Relaxed structures: Cd2NF

Films of Cd2NF with (11-20) faces were cut to different thicknesses. Each has the bulk's composition, and bare surfaces. Indices refer to the conventional cell of the ordered crystal (R-3m). On the cubic axes of the simpler crystal in which N and F aren't told apart, (11-20) is of the type {110}. The in-plane lattice was held at the bulk's, and all atoms relaxed.

The (11-20) surface of Cd2NF (R-3m), 3.5 Å film, relaxed in PBEsol (GPAW):
8
Lattice="5.8597 0.0004 0 -2.0187 5.6041 0 0 0 14.7297" pbc="T T F"
F -1.009 2.802 6.541
Cd 1.135 1.254 6.648
Cd 2.706 4.351 6.648
N 2.93 0 6.781
N 1.92 2.802 7.949
Cd 3.715 1.548 8.082
Cd 0.125 4.056 8.082
F 0 0 8.189

The (11-20) surface of Cd2NF (R-3m), 5.2 Å film, relaxed in PBEsol (GPAW):
12
Lattice="5.8597 0.0004 0 -2.0187 5.6041 0 0 0 16.4595" pbc="T T F"
N 2.93 0 6.639
Cd 1.289 1.384 6.559
Cd 2.552 4.22 6.559
F -1.009 2.802 6.726
F 0 0 8.23
Cd 3.815 1.391 8.23
N 1.92 2.802 8.23
Cd 0.026 4.214 8.23
F -1.009 2.802 9.733
N 2.93 0 9.821
Cd 1.289 1.384 9.9
Cd 2.552 4.22 9.9

The (11-20) surface of Cd2NF (R-3m), 6.9 Å film, relaxed in PBEsol (GPAW):
16
Lattice="5.8597 0.0004 0 -2.0187 5.6041 0 0 0 18.1892" pbc="T T F"
Cd 1.27 1.374 6.561
Cd 2.571 4.23 6.561
N 2.93 0 6.653
F -1.009 2.802 6.816
Cd 3.742 1.369 8.22
N 1.92 2.802 8.167
Cd 0.099 4.236 8.22
F 0 0 8.262
F -1.009 2.802 9.927
N 2.93 0 10.022
Cd 1.109 1.434 9.969
Cd 2.732 4.171 9.969
F 0 0 11.373
N 1.92 2.802 11.536
Cd 3.58 1.428 11.628
Cd 0.261 4.176 11.628
